Relaxed structures: Zn4P6N12S

In Zn4P6N12S, every Zn atom was replaced by Co or Hg. Each began in the structure of Zn4P6N12S, and the atoms and the lattice relaxed within its symmetry.

Zn4P6N12S (I-43m), relaxed in HSE06 (VASP):
{"group": "I-43m", "cell": {"a": 8.179}, "sites": [["N", "24g", 0.0879, 0.3596, 0.3596], ["P", "12d", 0, 0.25, 0.5], ["S", "2a", 0, 0, 0], ["Zn", "8c", 0.1668, 0.1668, 0.8332]]}

Co4P6N12S (I-43m), spin-polarized, not the ground state, relaxed in PBEsol (Quantum ESPRESSO):
{"group": "I-43m", "cell": {"a": 8.129}, "sites": [["Co", "8c", 0.163, 0.163, 0.837], ["N", "24g", 0.0947, 0.3604, 0.3604], ["P", "12d", 0, 0.25, 0.5], ["S", "2a", 0, 0, 0]]}

Co4P6N12S (I-43m), spin-polarized, not the ground state, relaxed in r2SCAN (VASP):
{"group": "I-43m", "cell": {"a": 8.16}, "sites": [["Co", "8c", 0.1656, 0.1656, 0.1656], ["N", "24g", 0.0895, 0.3592, 0.6408], ["P", "12d", 0, 0.25, 0.5], ["S", "2a", 0, 0, 0]]}

Hg4P6N12S (I-43m), relaxed in PBEsol (Quantum ESPRESSO):
{"group": "I-43m", "cell": {"a": 8.529}, "sites": [["Hg", "8c", 0.1632, 0.1632, 0.8368], ["N", "24g", 0.0711, 0.3556, 0.3556], ["P", "12d", 0, 0.25, 0.5], ["S", "2a", 0, 0, 0]]}

Hg4P6N12S (I-43m), relaxed in r2SCAN (VASP):
{"group": "I-43m", "cell": {"a": 8.526}, "sites": [["Hg", "8c", 0.1638, 0.1638, 0.1638], ["N", "24g", 0.0676, 0.3553, 0.6447], ["P", "12d", 0, 0.25, 0.5], ["S", "2a", 0, 0, 0]]}
